ZrNb2Pt (P42/mmc)

This crystal was derived from TiNb2Pt (P42/mmc) by replacing Ti by Zr.

The geometry is from r2SCAN (our DFT code, 500 eV cutoff) under symmetry constraints. Values from PBEsol (our DFT code) follow a separate relaxation.

Computing times, on virtual CPUs of a shared AMD EPYC server
Method | k-points | One run
r2SCAN (our DFT code) | 8×8×8 | 66 s on 1 CPU
PBEsol (our DFT code) | 8×8×8 | 53 s on 1 CPU
MS1 (VASP) | 8×8×8 | not given
rSCAN (VASP) | 8×8×8 | not given
HSE06 (our DFT code) | 7×7×7 | 93 s on 8 CPUs
PBEsol+DMFT (w2dynamics) | 6×6×6 | not given
One run is the wall time to compute the 8-atom cell from scratch, at fixed geometry with those k-points, plus any analysis of its bands, orbitals and charges, which differs between methods. DMFT's k-points and times are for primitive cells, which can have fewer atoms, and one run covers its bands and all the iterations of its loop.

The resistivity is only the part that phonons cause in a perfect, ordered crystal, by the Boltzmann equation with harmonic phonons and no thermal expansion. In tests, half of 74 compounds measured 1.1 to 2 times r2SCAN's value, or 1.2 to 2.1 times PBEsol's, in part from their defects. A quarter measured more, carbides often several times as much, and a few about a third less than was computed. Spin-orbit coupling is left out, and can matter with Pt: in tests with Ta, W, Re, Ir and Pt, leaving it out put the resistivity 4 to 36% low. The mean over directions is the inverse of the mean conductivity, and is near a polycrystal's value.

data_ZrNb2Pt
_symmetry_space_group_name_H-M 'P42/mmc'
_symmetry_Int_Tables_number 131
_cell_length_a 5.243
_cell_length_b 5.243
_cell_length_c 5.281
_cell_angle_alpha 90
_cell_angle_beta 90
_cell_angle_gamma 90
loop_
_atom_site_label
_atom_site_fract_x
_atom_site_fract_y
_atom_site_fract_z
Zr1 0 0 0.25
Nb1 0.5 0.2524 0
Pt1 0 0.5 0

Formation energy (eV/atom): r2SCAN gives −0.515, PBEsol gives −0.483
Volume per atom (Å³): r2SCAN gives 18.15, PBEsol gives 17.70
Resistivity from phonons at 300 K (mean over directions), in μΩ cm: r2SCAN gives 39.0, PBEsol gives 41.2
Bulk modulus (GPa): PBEsol gives 197

It has no band gap in r2SCAN. It has none in HSE06 either. Dynamical mean-field theory (PBEsol+DMFT in w2dynamics; U = 3 eV and J = 0.48 eV on Nb d) describes the paramagnet at 600 K. Such results depend on U and J. The paramagnet is a Fermi liquid. It has a mass enhancement of 1.1 and no large unscreened d moment.

At 0 K, r2SCAN finds no imaginary vibration in a supercell of 64 atoms.